Relaxed structures: InGa3PAs3

A uniaxial stress strained InGa3PAs3 along [1-100]. Positive strain is tensile. Indices refer to the conventional cell of the ordered crystal (R3m). The atoms and the rest of the lattice relaxed, so that the only stress is the imposed one.

InGa3PAs3 (R3m), relaxed in GAM (VASP):
{"group": "R3m", "cell": {"a": 4.142, "c": 40.726}, "sites": [["As", "3a", 0, 0, 0.4378], ["As", "3a", 0, 0, 0.6887], ["As", "3a", 0, 0, 0.9399], ["Ga", "3a", 0, 0, 0.0015], ["Ga", "3a", 0, 0, 0.4996], ["Ga", "3a", 0, 0, 0.7508], ["In", "3a", 0, 0, 0.2475], ["P", "3a", 0, 0, 0.1842]]}

InGa3PAs3 (R3m), relaxed in r2SCANh (our DFT code):
{"group": "R3m", "cell": {"a": 4.034, "c": 39.753}, "sites": [["As", "3a", 0, 0, 0.4373], ["As", "3a", 0, 0, 0.6888], ["As", "3a", 0, 0, 0.9408], ["Ga", "3a", 0, 0, 0.002], ["Ga", "3a", 0, 0, 0.499], ["Ga", "3a", 0, 0, 0.7504], ["In", "3a", 0, 0, 0.2479], ["P", "3a", 0, 0, 0.1838]]}

InGa3PAs3 (R3m), +1% uniaxial strain along [1-100], relaxed in r2SCAN (our DFT code):
{"group": "Cm", "cell": {"a": 7.073, "b": 4.032, "c": 13.455, "beta": 99.88}, "sites": [["As", "2a", 0.1892, 0.5, 0.0663], ["As", "2a", 0.4377, 0, 0.3117], ["As", "2a", 0.4412, 0.5, 0.8222], ["Ga", "2a", 0.0017, 0, 0.0062], ["Ga", "2a", 0.2501, 0.5, 0.2515], ["Ga", "2a", 0.499, 0, 0.4971], ["In", "2a", 0.2471, 0, 0.7439], ["P", "2a", 0.1841, 0, 0.5511]]}

InGa3PAs3 (R3m), +1% uniaxial strain along [1-100], relaxed in PBEsol (our DFT code):
{"group": "Cm", "cell": {"a": 7.058, "b": 4.022, "c": 13.423, "beta": 99.87}, "sites": [["As", "2a", 0.1892, 0.5, 0.0662], ["As", "2a", 0.4378, 0, 0.312], ["As", "2a", 0.4412, 0.5, 0.8219], ["Ga", "2a", 0.0016, 0, 0.0062], ["Ga", "2a", 0.2501, 0.5, 0.2517], ["Ga", "2a", 0.4991, 0, 0.4976], ["In", "2a", 0.2469, 0, 0.7433], ["P", "2a", 0.1841, 0, 0.5511]]}

InGa3PAs3 (R3m), +1% uniaxial strain along [1-100], relaxed in r2SCANh (our DFT code):
{"group": "Cm", "cell": {"a": 7.057, "b": 4.022, "c": 13.428, "beta": 99.87}, "sites": [["As", "2a", 0.1892, 0.5, 0.0662], ["As", "2a", 0.4377, 0, 0.3117], ["As", "2a", 0.4411, 0.5, 0.8221], ["Ga", "2a", 0.0017, 0, 0.0061], ["Ga", "2a", 0.2501, 0.5, 0.2514], ["Ga", "2a", 0.499, 0, 0.4971], ["In", "2a", 0.2471, 0, 0.7439], ["P", "2a", 0.1842, 0, 0.5513]]}

InGa3PAs3 (R3m), +2% uniaxial strain along [1-100], relaxed in r2SCAN (our DFT code):
{"group": "Cm", "cell": {"a": 7.143, "b": 4.021, "c": 13.429, "beta": 99.8}, "sites": [["As", "2a", 0.1895, 0.5, 0.0661], ["As", "2a", 0.4379, 0, 0.3116], ["As", "2a", 0.4416, 0.5, 0.8219], ["Ga", "2a", 0.0014, 0, 0.0063], ["Ga", "2a", 0.2498, 0.5, 0.2516], ["Ga", "2a", 0.499, 0, 0.4973], ["In", "2a", 0.2464, 0, 0.7442], ["P", "2a", 0.1844, 0, 0.5511]]}

InGa3PAs3 (R3m), +2% uniaxial strain along [1-100], relaxed in PBEsol (our DFT code):
{"group": "Cm", "cell": {"a": 7.127, "b": 4.011, "c": 13.395, "beta": 99.78}, "sites": [["As", "2a", 0.1895, 0.5, 0.066], ["As", "2a", 0.4381, 0, 0.3118], ["As", "2a", 0.4416, 0.5, 0.8216], ["Ga", "2a", 0.0012, 0, 0.0063], ["Ga", "2a", 0.2498, 0.5, 0.2519], ["Ga", "2a", 0.4992, 0, 0.4978], ["In", "2a", 0.2462, 0, 0.7437], ["P", "2a", 0.1845, 0, 0.551]]}

InGa3PAs3 (R3m), +2% uniaxial strain along [1-100], relaxed in r2SCANh (our DFT code):
{"group": "Cm", "cell": {"a": 7.127, "b": 4.012, "c": 13.402, "beta": 99.79}, "sites": [["As", "2a", 0.1896, 0.5, 0.066], ["As", "2a", 0.438, 0, 0.3116], ["As", "2a", 0.4414, 0.5, 0.8218], ["Ga", "2a", 0.0014, 0, 0.0062], ["Ga", "2a", 0.2498, 0.5, 0.2516], ["Ga", "2a", 0.499, 0, 0.4973], ["In", "2a", 0.2463, 0, 0.7443], ["P", "2a", 0.1845, 0, 0.5512]]}

InGa3PAs3 (R3m), +3% uniaxial strain along [1-100], relaxed in r2SCAN (our DFT code):
{"group": "Cm", "cell": {"a": 7.213, "b": 4.011, "c": 13.402, "beta": 99.74}, "sites": [["As", "2a", 0.1897, 0.5, 0.0659], ["As", "2a", 0.4382, 0, 0.3114], ["As", "2a", 0.4419, 0.5, 0.8216], ["Ga", "2a", 0.0011, 0, 0.0064], ["Ga", "2a", 0.2496, 0.5, 0.2518], ["Ga", "2a", 0.4992, 0, 0.4974], ["In", "2a", 0.2457, 0, 0.7445], ["P", "2a", 0.1846, 0, 0.551]]}

InGa3PAs3 (R3m), +3% uniaxial strain along [1-100], relaxed in PBEsol (our DFT code):
{"group": "Cm", "cell": {"a": 7.197, "b": 4.001, "c": 13.366, "beta": 99.71}, "sites": [["As", "2a", 0.1897, 0.5, 0.0658], ["As", "2a", 0.4384, 0, 0.3116], ["As", "2a", 0.4419, 0.5, 0.8213], ["Ga", "2a", 0.0009, 0, 0.0064], ["Ga", "2a", 0.2495, 0.5, 0.252], ["Ga", "2a", 0.4992, 0, 0.498], ["In", "2a", 0.2456, 0, 0.744], ["P", "2a", 0.1848, 0, 0.5509]]}

InGa3PAs3 (R3m), +3% uniaxial strain along [1-100], relaxed in GAM (VASP):
{"group": "Cm", "cell": {"a": 7.389, "b": 4.113, "c": 13.722, "beta": 99.85}, "sites": [["As", "2a", 0.1895, 0.5, 0.0657], ["As", "2a", 0.4386, 0, 0.3129], ["As", "2a", 0.4403, 0.5, 0.819], ["Ga", "2a", 0.0008, 0.5, 0.4992], ["Ga", "2a", 0.0009, 0, 0.0049], ["Ga", "2a", 0.2503, 0.5, 0.2526], ["In", "2a", 0.2448, 0, 0.7433], ["P", "2a", 0.1847, 0, 0.5525]]}

InGa3PAs3 (R3m), +3% uniaxial strain along [1-100], relaxed in r2SCAN+rVV10 (our DFT code):
{"group": "Cm", "cell": {"a": 7.186, "b": 3.995, "c": 13.353, "beta": 99.71}, "sites": [["As", "2a", 0.1898, 0.5, 0.0659], ["As", "2a", 0.4383, 0, 0.3114], ["As", "2a", 0.4419, 0.5, 0.8218], ["Ga", "2a", 0.0011, 0, 0.0065], ["Ga", "2a", 0.2495, 0.5, 0.2518], ["Ga", "2a", 0.4991, 0, 0.4975], ["In", "2a", 0.2455, 0, 0.7443], ["P", "2a", 0.1848, 0, 0.5508]]}

InGa3PAs3 (R3m), +3% uniaxial strain along [1-100], relaxed in r2SCANh (our DFT code):
{"group": "Cm", "cell": {"a": 7.196, "b": 4.002, "c": 13.376, "beta": 99.73}, "sites": [["As", "2a", 0.1899, 0.5, 0.0658], ["As", "2a", 0.4383, 0, 0.3114], ["As", "2a", 0.4416, 0.5, 0.8215], ["Ga", "2a", 0.0012, 0, 0.0063], ["Ga", "2a", 0.2496, 0.5, 0.2517], ["Ga", "2a", 0.4992, 0, 0.4974], ["In", "2a", 0.2455, 0, 0.7446], ["P", "2a", 0.1848, 0, 0.5512]]}

InGa3PAs3 (R3m), +3% uniaxial strain along [1-100], other dimensions held, relaxed in r2SCAN (our DFT code):
{"group": "Cm", "cell": {"a": 7.213, "b": 4.043, "c": 13.494, "beta": 100.26}, "sites": [["As", "2a", 0.0583, 0, 0.1784], ["As", "2a", 0.0618, 0.5, 0.6885], ["As", "2a", 0.3106, 0, 0.9341], ["Ga", "2a", 0.0005, 0.5, 0.5026], ["Ga", "2a", 0.2503, 0, 0.7483], ["Ga", "2a", 0.4992, 0.5, 0.9938], ["In", "2a", 0.2543, 0.5, 0.2554], ["P", "2a", 0.315, 0.5, 0.4488]]}

InGa3PAs3 (R3m), +3% uniaxial strain along [1-100], other dimensions held, relaxed in PBEsol (our DFT code):
{"group": "Cm", "cell": {"a": 7.197, "b": 4.034, "c": 13.461, "beta": 100.27}, "sites": [["As", "2a", 0.1894, 0.5, 0.0658], ["As", "2a", 0.4384, 0, 0.3117], ["As", "2a", 0.4417, 0.5, 0.8212], ["Ga", "2a", 0.0006, 0, 0.0062], ["Ga", "2a", 0.2496, 0.5, 0.2519], ["Ga", "2a", 0.4995, 0, 0.4979], ["In", "2a", 0.2456, 0, 0.7441], ["P", "2a", 0.1852, 0, 0.5512]]}

InGa3PAs3 (R3m), +3% uniaxial strain along [1-100], other dimensions held, relaxed in r2SCANh (our DFT code):
{"group": "Cm", "cell": {"a": 7.196, "b": 4.034, "c": 13.466, "beta": 100.26}, "sites": [["As", "2a", 0.0585, 0, 0.1785], ["As", "2a", 0.0617, 0.5, 0.6885], ["As", "2a", 0.3105, 0, 0.9342], ["Ga", "2a", 0.0005, 0.5, 0.5026], ["Ga", "2a", 0.2504, 0, 0.7484], ["Ga", "2a", 0.4991, 0.5, 0.9939], ["In", "2a", 0.2545, 0.5, 0.2553], ["P", "2a", 0.3148, 0.5, 0.4486]]}
